Relaxed structures: Ti3Co3GeSi2

A uniaxial stress strained Ti3Co3GeSi2 along [1-100]. Positive strain is tensile. Indices refer to the conventional cell of the ordered crystal (P-62m). The atoms and the rest of the lattice relaxed, so that the only stress is the imposed one.

Ti3Co3GeSi2 (P-62m), spin-polarized, relaxed in PBE (VASP):
{"group": "P-62m", "cell": {"a": 6.046, "c": 3.773}, "sites": [["Co", "3f", 0, 0.7514, 0], ["Ge", "1b", 0, 0, 0.5], ["Si", "2c", "1/3", "2/3", 0], ["Ti", "3g", 0, 0.4419, 0.5]]}

Ti3Co3GeSi2 (P-62m), spin-polarized, relaxed in SCAN (GPAW) (doubtful):
{"group": "P-62m", "cell": {"a": 6.014, "c": 3.714}, "sites": [["Co", "3f", 0, 0.7508, 0], ["Ge", "1b", 0, 0, 0.5], ["Si", "2c", "1/3", "2/3", 0], ["Ti", "3g", 0, 0.4396, 0.5]]}

Ti3Co3GeSi2 (P-62m), -1% uniaxial strain along [1-100], spin-polarized, relaxed in PBE (VASP):
{"group": "Amm2", "cell": {"a": 3.788, "b": 10.367, "c": 6.057}, "sites": [["Co", "2a", 0, 0, 0.2474], ["Co", "4d", 0, 0.1239, 0.8745], ["Ge", "2b", 0.5, 0, 0.9999], ["Si", "4d", 0, 0.1667, 0.4999], ["Ti", "2b", 0.5, 0, 0.5585], ["Ti", "4e", 0.5, 0.2217, 0.2228]]}

Ti3Co3GeSi2 (P-62m), +1% uniaxial strain along [1-100], spin-polarized, relaxed in PBE (VASP):
{"group": "Amm2", "cell": {"a": 3.758, "b": 10.576, "c": 6.035}, "sites": [["Co", "2a", 0, 0, 0.7501], ["Co", "4d", 0, 0.1248, 0.1231], ["Ge", "2b", 0.5, 0, 0], ["Si", "4d", 0, 0.1666, 0.4998], ["Ti", "2b", 0.5, 0, 0.4422], ["Ti", "4e", 0.5, 0.2201, 0.7809]]}

Ti3Co3GeSi2 (P-62m), +2% uniaxial strain along [1-100], spin-polarized, relaxed in PBE (VASP):
{"group": "Amm2", "cell": {"a": 3.742, "b": 10.681, "c": 6.028}, "sites": [["Co", "2a", 0, 0, 0.7488], ["Co", "4d", 0, 0.1253, 0.122], ["Ge", "2b", 0.5, 0, 0], ["Si", "4d", 0, 0.1665, 0.4996], ["Ti", "2b", 0.5, 0, 0.4424], ["Ti", "4e", 0.5, 0.2193, 0.7828]]}

Ti3Co3GeSi2 (P-62m), +2% uniaxial strain along [1-100], spin-polarized, relaxed in SCAN (GPAW) (doubtful):
{"group": "Amm2", "cell": {"a": 3.678, "b": 10.625, "c": 6.005}, "sites": [["Co", "2a", 0, 0, 0.7482], ["Co", "4d", 0, 0.1258, 0.1226], ["Ge", "2b", 0.5, 0, 0.9996], ["Si", "4d", 0, 0.1662, 0.4998], ["Ti", "2b", 0.5, 0, 0.4392], ["Ti", "4e", 0.5, 0.2182, 0.7841]]}

Ti3Co3GeSi2 (P-62m), +2% uniaxial strain along [1-100], other dimensions held, spin-polarized, relaxed in PBE (VASP):
{"group": "Amm2", "cell": {"a": 3.773, "b": 10.681, "c": 6.046}, "sites": [["Co", "2a", 0, 0, 0.7491], ["Co", "4d", 0, 0.1252, 0.1223], ["Ge", "2b", 0.5, 0, 0], ["Si", "4d", 0, 0.1666, 0.4997], ["Ti", "2b", 0.5, 0, 0.4435], ["Ti", "4e", 0.5, 0.2201, 0.7817]]}
